Relaxed structures from a DFT study of Ti on Si's site in Si2CN4 (Aea2)

They can include metastable forms and reference structures, such as a clean host or a free molecule. Learned potentials proposed many of the starting structures, and made any amorphous part.

A periodic cell (C12N48Si23Ti, charge -1, net moment 1 μB), relaxed in HSE06:
84
Lattice="10.9346 0 0 5.4673 -6.963 -7.2743 5.4673 6.963 -7.2743" pbc="T T T"
C 16.419 0.028 -14.344
C 21.595 -0.174 -14.213
N 19.311 -1.173 -11.912
C 19.14 0.015 -11.907
C 13.664 0.05 -11.86
N 13.951 -1.117 -11.834
N 13.379 1.214 -11.83
N 18.957 1.197 -11.846
Si 7.733 -4.192 -9.759
Si 13.174 -4.117 -9.697
Si 15.944 -2.9 -9.701
Si 10.422 -2.793 -9.711
Si 16.927 2.746 -9.701
Si 11.448 2.867 -9.715
Si 14.228 4.159 -9.681
Si 8.676 4.125 -9.64
N 10.739 -1.144 -9.5
C 16.441 -0.079 -9.472
C 10.928 0.04 -9.505
N 16.537 1.119 -9.48
N 11.113 1.225 -9.464
N 16.344 -1.271 -9.414
N 17.135 -3.942 -9.124
N 8.924 -3.204 -8.968
N 12.957 3.24 -8.955
N 11.665 -3.725 -8.947
N 14.42 -3.216 -8.919
N 7.501 3.089 -8.922
N 15.718 3.706 -8.943
N 10.22 3.797 -8.932
Si 11.489 -4.108 -7.275
Si 8.747 -2.84 -7.287
Si 14.15 -2.707 -7.275
N 13.478 -1.143 -7.306
Si 13.136 2.863 -7.285
Si 15.918 4.068 -7.274
Si 10.393 4.174 -7.266
Ti 5.795 -4.254 -7.221
C 13.512 0.049 -7.181
Si 7.691 2.776 -7.24
N 11.13 -5.75 -7.06
N 8.426 -1.181 -7.113
C 8.288 0.001 -7.042
N 13.528 1.24 -7.028
N 5.516 5.616 -6.967
N 10.778 5.805 -7.036
N 15.858 -5.978 -6.873
N 8.17 1.193 -6.921
N 14.376 3.803 -6.552
N 7.585 -3.764 -6.502
N 12.989 -3.751 -6.51
N 10.279 -3.148 -6.528
N 6.157 3.051 -6.517
N 11.623 3.21 -6.534
N 8.871 3.829 -6.526
N 15.599 -2.818 -6.425
Si 7.654 -4.089 -4.858
Si 11.494 2.829 -4.857
Si 14.232 4.162 -4.883
Si 13.136 -4.132 -4.84
Si 10.407 -2.817 -4.844
Si 4.861 -2.687 -4.765
Si 6.033 2.829 -4.828
Si 8.76 4.202 -4.848
N 10.794 -1.189 -4.575
C 10.966 -0.002 -4.633
N 11.14 1.184 -4.646
N 5.721 1.212 -4.489
C 5.44 0.055 -4.397
N 5.163 -1.103 -4.235
N 13.042 3.161 -4.165
N 11.61 -3.807 -4.094
N 6.128 -3.696 -4.11
N 8.895 -3.16 -4.077
N 7.533 3.255 -4.088
N 4.807 3.808 -4.115
N 10.263 3.787 -4.122
N 3.373 -3.168 -4.033
N 2.763 1.15 -2.299
C 2.76 -0.044 -2.193
C 8.249 0.018 -2.199
N 8.002 1.189 -2.246
N 8.492 -1.156 -2.115
N 2.761 -1.238 -2.042

A periodic cell (C12N48Si23Ti, charge -2, net moment 2 μB), relaxed in HSE06:
84
Lattice="10.9346 0 0 5.4673 -6.963 -7.2743 5.4673 6.963 -7.2743" pbc="T T T"
C 16.394 0.049 -14.345
C 21.427 -0.246 -14.233
N 19.369 -1.165 -11.917
N 13.892 -1.121 -11.863
C 19.141 0.013 -11.902
C 13.658 0.059 -11.827
N 18.89 1.182 -11.817
N 13.424 1.23 -11.726
Si 7.71 -4.157 -9.743
Si 13.184 -4.116 -9.696
Si 15.942 -2.888 -9.689
Si 10.433 -2.797 -9.713
Si 16.942 2.777 -9.702
Si 11.471 2.873 -9.721
Si 8.704 4.132 -9.656
Si 14.242 4.162 -9.684
N 10.76 -1.142 -9.521
C 10.941 0.043 -9.518
C 16.423 -0.046 -9.475
N 16.574 1.148 -9.482
N 11.117 1.23 -9.469
N 16.265 -1.228 -9.422
N 17.13 -3.902 -9.133
N 8.94 -3.196 -8.973
N 12.976 3.239 -8.952
N 11.674 -3.726 -8.947
N 14.412 -3.205 -8.924
N 7.517 3.117 -8.926
N 15.734 3.729 -8.935
N 10.24 3.798 -8.932
Si 11.499 -4.09 -7.27
Si 8.749 -2.877 -7.28
Si 14.178 -2.718 -7.266
N 13.474 -1.152 -7.283
Si 7.712 2.766 -7.252
Si 13.141 2.866 -7.282
Si 15.951 4.074 -7.259
Si 10.4 4.183 -7.268
Ti 5.737 -4.448 -7.183
C 13.492 0.04 -7.173
N 11.104 -5.729 -7.054
N 8.396 -1.208 -7.097
C 8.292 -0.021 -7.063
N 15.474 -6.126 -6.987
N 8.211 1.179 -6.981
N 13.487 1.235 -7.029
N 10.745 5.826 -7.043
N 5.57 5.604 -6.896
N 14.398 3.786 -6.553
N 7.65 -3.847 -6.512
N 13.004 -3.764 -6.511
N 10.312 -3.104 -6.53
N 6.175 3.013 -6.522
N 11.639 3.245 -6.523
N 8.883 3.821 -6.527
N 15.62 -2.797 -6.439
Si 7.666 -4.09 -4.876
Si 8.76 4.211 -4.851
Si 14.26 4.16 -4.886
Si 13.144 -4.134 -4.843
Si 10.417 -2.786 -4.842
Si 4.884 -2.7 -4.798
Si 6.053 2.811 -4.827
Si 11.505 2.866 -4.842
N 11.132 1.22 -4.653
N 10.783 -1.151 -4.561
C 10.958 0.035 -4.629
N 5.746 1.197 -4.462
C 5.457 0.039 -4.378
N 5.172 -1.115 -4.217
N 13.06 3.18 -4.166
N 11.627 -3.768 -4.091
N 6.147 -3.689 -4.109
N 8.909 -3.145 -4.08
N 7.553 3.239 -4.093
N 4.827 3.792 -4.116
N 10.269 3.831 -4.128
N 3.402 -3.199 -4.038
N 2.721 1.166 -2.29
N 8.003 1.186 -2.255
C 2.761 -0.027 -2.209
C 8.251 0.017 -2.191
N 2.801 -1.226 -2.083
N 8.485 -1.158 -2.101

A periodic cell (C12N48Si23Ti, charge -3, net moment 1 μB), relaxed in HSE06:
84
Lattice="10.9346 0 0 5.4673 -6.963 -7.2743 5.4673 6.963 -7.2743" pbc="T T T"
C 16.394 0.017 -14.334
C 10.727 0.019 -13.997
N 13.758 -1.144 -12.052
N 19.335 -1.187 -11.853
C 13.617 0.042 -11.945
C 19.106 -0.008 -11.85
N 13.474 1.225 -11.799
N 18.849 1.163 -11.787
N 15.75 -3.067 -11.332
Si 7.853 -4.482 -9.785
Si 13.189 -4.102 -9.667
Si 10.399 -2.86 -9.687
N 15.541 -0.836 -9.733
Si 11.499 2.813 -9.702
Si 16.938 2.889 -9.661
Si 8.764 4.139 -9.654
Si 14.21 4.168 -9.676
Si 15.966 -2.566 -9.596
C 16.066 0.222 -9.555
N 10.704 -1.194 -9.498
C 10.944 -0.02 -9.501
N 11.176 1.158 -9.457
N 16.607 1.281 -9.322
N 17.366 -5.011 -9.178
N 8.912 -3.302 -8.96
N 11.659 -3.756 -8.922
N 14.397 -3.206 -8.881
N 7.522 3.22 -8.914
N 12.999 3.189 -8.92
N 10.268 3.723 -8.906
N 15.731 3.87 -8.923
Ti 5.84 -4.135 -7.685
Si 8.709 -2.87 -7.305
Si 7.693 2.815 -7.254
Si 11.472 -4.117 -7.247
Si 14.138 -2.727 -7.239
N 8.445 -1.176 -7.191
N 13.397 -1.166 -7.202
Si 13.16 2.853 -7.233
Si 10.429 4.136 -7.246
Si 15.923 4.227 -7.235
C 8.256 0.001 -7.133
C 13.476 0.026 -7.107
N 10.771 5.792 -7.066
N 11.086 -5.758 -7.009
N 8.089 1.19 -7.039
N 13.534 1.222 -6.973
N 5.431 5.768 -6.873
N 5.146 -5.779 -6.537
N 12.976 -3.789 -6.48
N 7.539 -3.739 -6.508
N 10.264 -3.139 -6.519
N 15.601 -2.801 -6.461
N 6.183 3.173 -6.516
N 11.666 3.243 -6.468
N 8.927 3.761 -6.498
N 14.394 3.813 -6.52
Si 7.637 -4.102 -4.89
Si 13.132 -4.142 -4.81
Si 10.386 -2.781 -4.838
Si 4.908 -2.744 -4.826
Si 6.062 2.825 -4.843
Si 11.477 2.872 -4.761
Si 14.233 4.133 -4.841
Si 8.777 4.199 -4.83
C 10.867 0.05 -4.658
N 5.828 1.163 -4.66
N 10.994 1.234 -4.749
N 10.722 -1.142 -4.555
C 5.531 0.013 -4.502
N 5.257 -1.139 -4.294
N 6.149 -3.725 -4.08
N 11.619 -3.728 -4.07
N 8.887 -3.168 -4.071
N 13.051 3.132 -4.125
N 7.554 3.24 -4.067
N 4.814 3.749 -4.094
N 3.423 -3.215 -4.038
N 3.455 1.092 -2.685
C 3.215 -0.05 -2.401
C 8.184 0.015 -2.19
N 8.011 1.198 -2.209
N 2.986 -1.194 -2.082
N 8.323 -1.176 -2.13

A periodic cell (C12N48Si23Ti, charge +1, net moment 1 μB), relaxed in HSE06:
84
Lattice="10.9346 0 0 5.4673 -6.963 -7.2743 5.4673 6.963 -7.2743" pbc="T T T"
C 10.863 -0.183 -14.262
C 16.388 0.023 -14.347
N 13.831 -1.159 -11.869
N 19.318 -1.182 -11.909
C 19.137 0.003 -11.906
C 13.679 0.03 -11.849
N 13.532 1.218 -11.766
N 18.944 1.184 -11.845
Si 7.708 -4.145 -9.752
Si 13.149 -4.145 -9.709
Si 10.425 -2.803 -9.72
Si 15.868 -2.82 -9.738
Si 11.468 2.835 -9.714
Si 16.967 2.807 -9.731
Si 8.727 4.143 -9.685
Si 14.228 4.152 -9.694
N 10.728 -1.162 -9.453
C 10.942 0.017 -9.474
C 16.401 -0.012 -9.466
N 16.675 1.153 -9.476
N 16.132 -1.177 -9.389
N 11.153 1.197 -9.442
N 17.13 -3.741 -9.063
N 11.657 -3.742 -8.953
N 8.929 -3.218 -8.966
N 12.968 3.242 -8.959
N 14.404 -3.247 -8.932
N 7.51 3.179 -8.938
N 15.709 3.669 -8.947
N 10.24 3.774 -8.95
Ti 5.911 -4.216 -7.265
Si 11.476 -4.129 -7.278
Si 8.756 -2.837 -7.288
Si 14.151 -2.763 -7.279
Si 7.708 2.77 -7.268
Si 13.136 2.846 -7.285
Si 15.916 4.013 -7.269
Si 10.402 4.166 -7.279
N 13.615 -1.17 -7.202
N 11.069 -5.75 -7.053
N 8.295 -1.228 -7.063
C 8.246 -0.03 -7.085
C 13.574 0.027 -7.141
N 8.197 1.169 -7.065
N 13.522 1.22 -7.05
N 5.523 5.59 -7.054
N 10.768 5.797 -7.047
N 5.305 -5.95 -6.886
N 7.59 -3.832 -6.506
N 12.991 -3.789 -6.527
N 10.279 -3.136 -6.537
N 15.648 -2.991 -6.475
N 6.171 3.019 -6.524
N 11.629 3.208 -6.537
N 8.881 3.803 -6.54
N 14.382 3.78 -6.546
Si 13.144 -4.148 -4.855
Si 10.42 -2.78 -4.859
Si 11.482 2.843 -4.865
Si 8.736 4.178 -4.872
Si 14.234 4.155 -4.878
Si 7.694 -4.126 -4.825
Si 4.913 -2.757 -4.799
Si 6.028 2.795 -4.828
N 10.81 -1.157 -4.592
C 10.943 0.035 -4.616
N 11.073 1.227 -4.583
C 5.469 0.018 -4.46
N 5.27 -1.162 -4.399
N 5.666 1.197 -4.446
N 13.026 3.164 -4.151
N 6.154 -3.761 -4.118
N 11.626 -3.77 -4.114
N 3.408 -3.184 -4.075
N 8.904 -3.131 -4.096
N 7.544 3.196 -4.102
N 4.814 3.804 -4.123
N 10.261 3.834 -4.137
C 2.701 -0.01 -2.168
C 8.264 0.003 -2.164
N 2.502 1.174 -2.15
N 7.989 1.168 -2.187
N 2.891 -1.192 -2.128
N 8.539 -1.164 -2.087

A periodic cell (C12N48Si23Ti, charge +2), relaxed in HSE06:
84
Lattice="10.9346 0 0 5.4673 -6.963 -7.2743 5.4673 6.963 -7.2743" pbc="T T T"
C 16.428 -0.042 -14.295
C 21.106 0.398 -13.994
N 13.45 1.136 -12.186
C 13.622 -0.043 -12.005
N 13.754 -1.221 -11.831
N 19.313 -1.247 -11.784
C 19.122 -0.059 -11.788
N 18.953 1.133 -11.766
Si 13.182 -4.224 -9.741
Si 7.733 -4.059 -9.726
Si 10.508 -2.848 -9.736
Si 15.87 -2.682 -9.739
Si 11.503 2.772 -9.666
Si 16.943 2.949 -9.661
Si 14.18 4.124 -9.681
Si 8.809 4.234 -9.711
N 10.933 -1.227 -9.544
N 16.106 -1.028 -9.491
C 10.984 -0.029 -9.501
C 16.332 0.152 -9.44
N 11.03 1.17 -9.421
N 16.538 1.334 -9.339
N 11.681 -3.848 -8.961
N 17.169 -3.562 -9.012
N 8.981 -3.156 -8.971
N 14.404 -3.243 -8.986
N 7.532 3.37 -8.956
N 10.312 3.831 -8.958
N 13.047 3.046 -8.926
N 15.741 3.994 -8.925
Ti 6.434 -4.575 -7.504
Si 11.45 -4.206 -7.284
Si 14.177 -3.023 -7.312
Si 8.847 -2.673 -7.306
Si 13.189 2.659 -7.251
Si 7.684 2.954 -7.3
Si 10.498 4.119 -7.257
Si 15.802 4.296 -7.246
N 8.512 -1.037 -7.123
C 8.219 0.13 -7.125
N 7.916 1.29 -7.089
N 10.957 -5.802 -7.04
N 14.118 -1.37 -6.95
C 13.851 -0.182 -6.997
N 13.594 0.994 -7
N 10.95 5.723 -6.953
N 15.734 6.196 -6.936
N 12.976 -3.923 -6.509
N 15.65 -3.883 -6.482
N 7.65 -3.649 -6.506
N 10.325 -3.124 -6.539
N 11.658 3.049 -6.524
N 6.187 3.436 -6.53
N 14.356 3.746 -6.516
N 8.95 3.826 -6.537
N 4.98 -5.342 -6.421
N 5.436 -1.341 -5.08
C 5.553 -0.132 -4.996
Si 5.012 -2.97 -4.868
N 5.67 1.065 -4.91
Si 6.023 2.761 -4.924
Si 8.747 4.134 -4.86
Si 7.755 -4.153 -4.849
Si 13.151 -4.191 -4.799
Si 10.445 -2.807 -4.847
Si 11.462 2.78 -4.829
Si 14.225 4.092 -4.833
N 10.743 -1.173 -4.572
C 10.885 0.014 -4.543
N 11.017 1.204 -4.44
N 6.243 -3.824 -4.067
N 11.665 -3.74 -4.074
N 8.968 -3.257 -4.057
N 3.478 -3.177 -4.104
N 7.545 3.088 -4.146
N 13.035 3.064 -4.127
N 4.807 3.677 -4.11
N 10.287 3.851 -4.127
N 8.117 -1.268 -2.239
N 3.01 -0.994 -2.214
C 8.119 -0.069 -2.224
N 8.118 1.13 -2.14
C 2.638 0.11 -1.988
N 2.221 1.262 -1.726

A periodic cell (C12N48Si23Ti, charge -4), relaxed in HSE06:
84
Lattice="10.9346 0 0 5.4673 -6.963 -7.2743 5.4673 6.963 -7.2743" pbc="T T T"
C 10.831 -0.055 -14.289
C 16.408 -0.007 -14.285
N 13.6 -1.176 -12.064
C 13.531 0.017 -11.971
N 19.475 -1.133 -11.897
C 19.218 0.034 -11.864
N 13.443 1.207 -11.838
N 18.961 1.205 -11.777
N 15.703 -2.942 -11.361
Si 13.203 -4.15 -9.667
Si 10.491 -2.817 -9.691
N 15.441 -0.783 -9.69
Si 11.486 2.841 -9.671
Si 16.978 2.855 -9.665
Si 14.213 4.105 -9.668
Si 7.633 -4.156 -9.613
Si 15.873 -2.521 -9.645
Si 8.778 4.208 -9.638
N 11.008 -1.192 -9.543
C 11.049 0.004 -9.511
C 16.061 0.227 -9.541
N 11.091 1.203 -9.438
N 16.722 1.224 -9.34
N 9 -3.088 -8.96
N 11.679 -3.81 -8.919
N 14.384 -3.215 -8.879
N 7.542 3.243 -8.918
N 12.994 3.168 -8.894
N 10.278 3.783 -8.885
N 15.728 3.771 -8.924
Ti 16.826 -4.082 -7.956
Si 8.726 -2.86 -7.294
Si 7.709 2.81 -7.264
Si 11.49 -4.146 -7.238
Si 14.182 -2.767 -7.224
Si 13.107 2.846 -7.17
Si 10.469 4.087 -7.175
Si 15.922 4.141 -7.241
N 13.51 -1.186 -7.109
C 8.282 -0.005 -7.058
C 13.546 0.013 -7.062
N 8.121 1.186 -7.097
N 5.289 -5.837 -7.028
N 11.138 -5.783 -6.967
N 8.459 -1.183 -6.972
N 13.572 1.212 -6.977
N 10.744 5.778 -7.008
N 5.496 5.685 -6.95
N 7.53 -3.773 -6.549
N 12.995 -3.798 -6.472
N 10.276 -3.181 -6.505
N 15.667 -2.927 -6.485
N 6.187 3.106 -6.515
N 8.911 3.762 -6.502
N 14.403 3.788 -6.504
N 11.661 3.204 -6.391
Si 7.621 -4.115 -4.915
N 10.908 1.167 -4.926
Si 13.159 -4.122 -4.798
Si 4.93 -2.778 -4.848
Si 10.389 -2.82 -4.83
Si 6.063 2.812 -4.831
Si 14.262 4.148 -4.827
Si 8.742 4.203 -4.849
C 10.825 -0.006 -4.72
N 5.732 1.176 -4.58
N 10.736 -1.198 -4.519
C 5.506 0.002 -4.493
N 5.291 -1.167 -4.348
Si 11.422 2.728 -4.304
N 11.63 -3.766 -4.07
N 6.15 -3.745 -4.07
N 8.883 -3.217 -4.071
N 7.569 3.183 -4.069
N 13.079 3.239 -4.057
N 4.862 3.786 -4.097
N 3.431 -3.157 -4.036
N 11.383 2.228 -2.557
N 3.055 1.254 -2.263
C 8.217 -0.031 -2.185
C 2.996 0.065 -2.19
N 8.015 1.147 -2.209
N 8.386 -1.218 -2.12
N 2.952 -1.145 -2.075

A periodic cell (C12N48Si23Ti, charge -2), relaxed in HSE06:
84
Lattice="10.9346 0 0 5.4673 -6.963 -7.2743 5.4673 6.963 -7.2743" pbc="T T T"
C 21.513 -0.055 -14.34
C 16.436 0.016 -14.324
N 13.333 1.211 -11.971
N 19.309 -1.165 -11.902
C 19.152 0.024 -11.901
C 13.642 0.052 -11.913
N 13.955 -1.107 -11.808
N 18.987 1.21 -11.841
Si 7.817 -4.283 -9.813
Si 13.145 -4.143 -9.687
Si 10.411 -2.8 -9.702
Si 16.916 2.7 -9.66
Si 11.442 2.863 -9.694
Si 14.213 4.128 -9.682
Si 8.669 4.127 -9.599
Si 16.036 -2.998 -9.532
N 16.506 -1.323 -9.524
N 10.757 -1.157 -9.492
C 16.535 -0.13 -9.46
C 10.936 0.027 -9.502
N 11.116 1.213 -9.467
N 17.2 -4.229 -9.267
N 16.567 1.082 -9.347
N 8.909 -3.2 -8.97
N 11.633 -3.749 -8.931
N 14.389 -3.274 -8.895
N 7.49 3.102 -8.892
N 12.947 3.223 -8.931
N 15.709 3.701 -8.944
N 10.211 3.772 -8.895
Ti 5.73 -4.057 -7.363
N 13.44 -1.13 -7.384
Si 11.467 -4.114 -7.254
Si 8.733 -2.803 -7.296
Si 14.117 -2.699 -7.272
Si 13.134 2.864 -7.255
Si 15.907 4.155 -7.288
N 8.539 -1.114 -7.165
C 13.496 0.055 -7.207
Si 7.68 2.82 -7.206
Si 10.4 4.158 -7.23
N 15.795 -5.859 -7.061
N 11.134 -5.761 -7.019
C 8.312 0.05 -7.043
N 13.536 1.24 -7.008
N 5.441 5.721 -7.009
N 10.813 5.79 -7.035
N 8.115 1.226 -6.873
N 14.373 3.831 -6.56
N 12.949 -3.722 -6.477
N 7.503 -3.628 -6.519
N 10.242 -3.175 -6.513
N 6.153 3.155 -6.507
N 11.622 3.199 -6.492
N 8.884 3.84 -6.478
N 15.522 -2.751 -6.364
Si 7.59 -4.072 -4.903
Si 14.239 4.173 -4.891
Si 13.12 -4.123 -4.815
Si 10.383 -2.857 -4.823
Si 11.494 2.812 -4.798
Si 6.027 2.858 -4.835
Si 8.792 4.197 -4.781
Si 4.83 -2.67 -4.728
N 11.17 1.136 -4.679
C 10.975 -0.043 -4.629
N 5.697 1.222 -4.577
N 10.788 -1.232 -4.545
C 5.427 0.071 -4.408
N 5.165 -1.082 -4.183
N 13.088 3.13 -4.201
N 11.583 -3.859 -4.067
N 6.104 -3.681 -4.079
N 8.863 -3.203 -4.075
N 7.52 3.257 -4.071
N 4.806 3.821 -4.107
N 3.34 -3.148 -3.99
N 10.265 3.743 -4.035
N 3.069 1.122 -2.422
N 7.92 1.146 -2.283
C 2.927 -0.053 -2.222
C 8.203 -0.015 -2.22
N 8.468 -1.184 -2.129
N 2.799 -1.228 -1.978

A periodic cell (C12N48Si23Ti, charge -4), relaxed in HSE06:
84
Lattice="10.9346 0 0 5.4673 -6.963 -7.2743 5.4673 6.963 -7.2743" pbc="T T T"
C 21.58 -0.071 -14.285
C 16.454 -0.004 -14.321
N 13.31 1.182 -12.088
C 13.678 0.049 -11.978
N 19.371 -1.152 -11.906
C 19.197 0.038 -11.892
N 14.06 -1.082 -11.831
N 19.012 1.224 -11.818
Si 7.811 -4.247 -9.806
Si 14.057 4.247 -9.757
Si 13.136 -4.282 -9.738
Si 10.445 -2.848 -9.725
Si 11.443 2.835 -9.71
Si 16.847 2.786 -9.658
N 10.778 -1.19 -9.568
Si 8.677 4.145 -9.598
Si 15.984 -2.983 -9.531
N 16.386 -1.267 -9.522
C 16.443 -0.072 -9.47
C 10.948 -0.006 -9.523
N 16.502 1.143 -9.376
N 11.114 1.179 -9.434
N 17.204 -4.148 -9.248
N 8.925 -3.186 -8.98
N 15.635 3.818 -8.974
N 11.648 -3.764 -8.919
N 14.378 -3.358 -8.889
N 7.441 3.166 -8.894
N 12.944 3.163 -8.93
N 10.194 3.717 -8.887
N 13.463 -1.15 -7.432
Si 11.494 -4.129 -7.258
Ti 5.717 -3.998 -7.349
Si 8.758 -2.801 -7.306
Si 14.148 -2.725 -7.279
Si 13.123 2.837 -7.265
Si 15.886 4.138 -7.285
N 8.59 -1.106 -7.173
C 13.498 0.029 -7.209
Si 7.648 2.836 -7.215
Si 10.393 4.134 -7.238
C 8.35 0.06 -7.088
N 10.818 5.771 -7.052
N 15.934 -5.864 -7.017
N 11.152 -5.78 -6.983
N 8.157 1.24 -6.975
N 13.504 1.209 -6.976
N 5.444 5.688 -6.924
N 14.35 3.814 -6.56
N 12.966 -3.725 -6.462
N 7.508 -3.597 -6.536
N 10.258 -3.194 -6.518
N 6.116 3.082 -6.505
N 11.61 3.179 -6.488
N 8.869 3.845 -6.485
N 15.526 -2.725 -6.324
Si 7.574 -4.089 -4.926
Si 14.262 4.155 -4.889
Si 13.161 -4.086 -4.795
Si 10.37 -2.878 -4.826
Si 6.05 2.704 -4.793
Si 11.491 2.812 -4.791
Si 8.788 4.202 -4.781
Si 4.912 -2.533 -4.673
N 10.719 -1.226 -4.571
C 10.944 -0.043 -4.616
N 11.187 1.131 -4.642
N 5.837 1.127 -4.417
N 13.074 3.157 -4.193
N 6.082 -3.783 -4.108
N 11.608 -3.823 -4.066
N 8.886 -3.307 -4.099
N 5.411 -1.105 -4.056
N 7.519 3.329 -4.079
N 4.804 3.74 -4.114
N 3.367 -3.09 -3.986
N 10.271 3.751 -4.044
C 6.114 -0.02 -3.865
C 7.4 -0.073 -2.859
N 7.888 -1.251 -2.571
N 7.882 1.048 -2.39
N 3.02 1.146 -2.397
C 2.938 -0.031 -2.199
N 2.85 -1.206 -1.935

A periodic cell (C12N48Si23Ti, charge +2), relaxed in DD-RSH-CAM:
84
Lattice="10.9346 0 0 5.4673 -6.963 -7.2743 5.4673 6.963 -7.2743" pbc="T T T"
C 16.423 -0.033 -14.319
C 21.108 0.404 -13.983
N 13.439 1.136 -12.14
C 13.639 -0.037 -12.004
N 13.805 -1.208 -11.872
N 19.326 -1.233 -11.811
C 19.126 -0.055 -11.824
N 18.952 1.129 -11.821
Si 13.174 -4.205 -9.731
Si 7.737 -4.061 -9.73
Si 10.496 -2.836 -9.725
Si 15.871 -2.7 -9.742
Si 11.5 2.783 -9.662
Si 16.946 2.92 -9.66
Si 14.19 4.131 -9.673
Si 8.789 4.221 -9.692
N 10.882 -1.206 -9.555
N 16.107 -1.045 -9.521
C 10.983 -0.02 -9.513
C 16.34 0.125 -9.476
N 11.081 1.168 -9.438
N 16.556 1.298 -9.388
N 17.18 -3.558 -9.022
N 14.413 -3.253 -8.974
N 8.983 -3.172 -8.955
N 11.687 -3.805 -8.946
N 13.029 3.094 -8.912
N 7.522 3.344 -8.938
N 10.29 3.811 -8.944
N 15.738 3.942 -8.906
Ti 6.436 -4.536 -7.504
Si 11.463 -4.192 -7.278
Si 14.178 -3 -7.31
Si 8.852 -2.69 -7.292
Si 13.181 2.676 -7.251
Si 7.683 2.918 -7.287
Si 10.479 4.122 -7.252
Si 15.807 4.241 -7.237
N 11.026 -5.804 -7.06
N 8.514 -1.054 -7.123
C 8.221 0.104 -7.125
N 7.921 1.258 -7.093
N 14.099 -1.343 -6.986
C 13.835 -0.162 -7.028
N 13.581 1.007 -7.032
N 10.875 5.742 -6.987
N 15.724 6.214 -6.913
N 5.006 -5.322 -6.486
N 12.976 -3.882 -6.497
N 15.65 -3.855 -6.47
N 7.658 -3.657 -6.487
N 10.32 -3.147 -6.519
N 11.664 3.086 -6.517
N 6.185 3.398 -6.515
N 14.364 3.731 -6.502
N 8.946 3.789 -6.525
N 5.384 -1.327 -5.029
C 5.533 -0.129 -4.958
N 5.68 1.058 -4.88
Si 6.019 2.757 -4.9
Si 8.746 4.13 -4.858
Si 7.756 -4.154 -4.831
Si 13.151 -4.187 -4.8
Si 5.002 -2.969 -4.842
Si 10.447 -2.811 -4.835
Si 11.469 2.779 -4.833
Si 14.227 4.101 -4.828
N 10.724 -1.172 -4.583
C 10.907 0.002 -4.573
N 11.085 1.18 -4.499
N 6.247 -3.804 -4.054
N 11.675 -3.732 -4.062
N 3.474 -3.193 -4.08
N 7.53 3.119 -4.129
N 13.029 3.095 -4.122
N 4.799 3.674 -4.096
N 10.273 3.81 -4.119
N 8.975 -3.264 -4.041
N 8.209 -1.24 -2.24
N 2.958 -1.005 -2.189
C 8.14 -0.052 -2.238
N 8.069 1.137 -2.174
C 2.615 0.104 -1.982
N 2.22 1.262 -1.734

A periodic cell (C12N48Si23Ti), relaxed in DD-RSH-CAM:
84
Lattice="10.9346 0 0 5.4673 -6.963 -7.2743 5.4673 6.963 -7.2743" pbc="T T T"
C 16.392 0.016 -14.353
C 10.873 -0.188 -14.255
N 13.859 -1.151 -11.897
N 19.367 -1.164 -11.942
C 13.668 0.026 -11.894
C 19.152 0.008 -11.941
N 18.937 1.179 -11.9
N 13.477 1.202 -11.846
Si 7.709 -4.14 -9.739
Si 13.159 -4.147 -9.688
Si 10.428 -2.804 -9.701
Si 15.877 -2.803 -9.722
Si 11.459 2.838 -9.696
Si 16.946 2.8 -9.701
Si 8.712 4.149 -9.662
Si 14.22 4.151 -9.676
N 10.742 -1.158 -9.492
N 16.181 -1.174 -9.462
C 10.941 0.018 -9.506
C 16.416 -0.007 -9.503
N 11.139 1.193 -9.479
N 16.652 1.157 -9.498
N 17.125 -3.759 -9.053
N 11.66 -3.741 -8.936
N 8.93 -3.211 -8.946
N 14.405 -3.232 -8.917
N 7.493 3.195 -8.913
N 12.958 3.236 -8.938
N 15.701 3.692 -8.926
N 10.226 3.769 -8.929
Ti 5.929 -4.202 -7.26
Si 11.482 -4.137 -7.27
Si 8.775 -2.828 -7.272
Si 14.158 -2.77 -7.266
Si 7.693 2.78 -7.258
Si 13.115 2.838 -7.275
Si 15.895 4.007 -7.26
Si 10.389 4.164 -7.267
N 13.693 -1.161 -7.151
N 11.122 -5.773 -7.063
N 8.406 -1.199 -7.061
C 8.262 -0.017 -7.083
C 13.571 0.021 -7.127
N 8.124 1.165 -7.062
N 13.439 1.202 -7.065
N 10.725 5.804 -7.053
N 5.414 5.589 -6.994
N 5.426 -5.958 -6.93
N 7.584 -3.77 -6.482
N 12.979 -3.767 -6.508
N 10.275 -3.179 -6.51
N 6.174 3.061 -6.498
N 11.624 3.231 -6.512
N 14.376 3.731 -6.522
N 8.882 3.784 -6.514
N 15.632 -3.043 -6.449
Si 14.229 4.155 -4.869
Si 7.691 -4.118 -4.817
Si 13.144 -4.14 -4.841
Si 4.903 -2.767 -4.787
Si 10.42 -2.799 -4.839
Si 6.023 2.795 -4.813
Si 11.478 2.837 -4.847
Si 8.731 4.172 -4.85
N 10.763 -1.158 -4.624
C 10.952 0.019 -4.643
N 11.141 1.196 -4.621
N 5.236 -1.153 -4.466
C 5.464 0.014 -4.508
N 5.692 1.18 -4.495
N 11.641 -3.754 -4.084
N 6.162 -3.737 -4.093
N 8.918 -3.175 -4.068
N 7.522 3.219 -4.077
N 13.007 3.205 -4.127
N 4.792 3.77 -4.096
N 10.238 3.787 -4.11
N 3.416 -3.205 -4.044
N 2.895 -1.176 -2.165
C 2.726 0.003 -2.21
C 8.247 0.004 -2.195
N 2.554 1.183 -2.209
N 8.015 1.173 -2.205
N 8.482 -1.164 -2.143
